Crystal record: Sr3LiAu2Sn3 (R32)

Sr3LiAu2Sn3 was modelled from SrAgSn (P-6m2) by replacing Ag by Li, then replacing 66.7% of the Li by Au in an ordered pattern.

Structure relaxed by r2SCAN in a DFT program. Relaxed separately: the hybrid HSE06 and PBEsol.

Computing times, on virtual CPUs of a shared Intel Xeon server
Method | k-points | One run
r2SCAN | 5×5×5 | 2.5 min on 1 CPU
PBEsol | 5×5×5 | 84 s on 1 CPU
HSEsol+SOC | 5×5×5 | 13 min on 16 CPUs
HSE06 | 5×5×5 | 4.3 min on 6 CPUs
One run is the wall time to compute the 9-atom cell from scratch, at fixed geometry with those k-points, plus any analysis of its bands, orbitals and charges, which differs between methods.

A machine-learned potential finds that this structure, once disturbed, distorts and gains at least 34 meV per atom. HSE06 tends to make a metal's bands too wide and its moments too large, so a GGA is often nearer to measurement. The density of states is a broadened average over interpolated bands, and can be 20% or more from the value at the Fermi level itself.

The crystal is trigonal (R32). Its primitive cell in JSON:
{"lattice_angstrom": [[-4.8918, 0.0, -3.9564], [2.4459, 4.2365, -3.9564], [2.4459, -4.2365, -3.9564]], "species": ["Sr", "Sr", "Sr", "Au", "Au", "Li", "Sn", "Sn", "Sn"], "fractional": [[0.0, 0.0062, 0.9938], [0.3271, 0.3333, 0.3395], [0.6729, 0.6605, 0.6667], [0.8308, 0.1641, 0.4974], [0.1692, 0.5026, 0.8359], [0.5, 0.8333, 0.1667], [0.5, 0.1661, 0.8339], [0.8328, 0.5005, 0.1667], [0.1672, 0.8333, 0.4995]]}

At 0 K, PBEsol finds a vibration that is very soft or unstable.

Property | Method and value
Formation energy (eV/atom) | r2SCAN gives −0.725, HSE06 gives −0.671, PBEsol gives −0.679
Volume per atom (Å³) | r2SCAN gives 27.33, HSE06 gives 27.27, PBEsol gives 26.21
Density of states within 0.4 eV of E_F (states/eV per atom) | r2SCAN gives 0.31, HSE06 gives 0.25, PBEsol gives 0.34

It has no band gap in r2SCAN, and the states at the Fermi level are mainly Sn p. It has none in HSEsol+SOC or HSE06 either.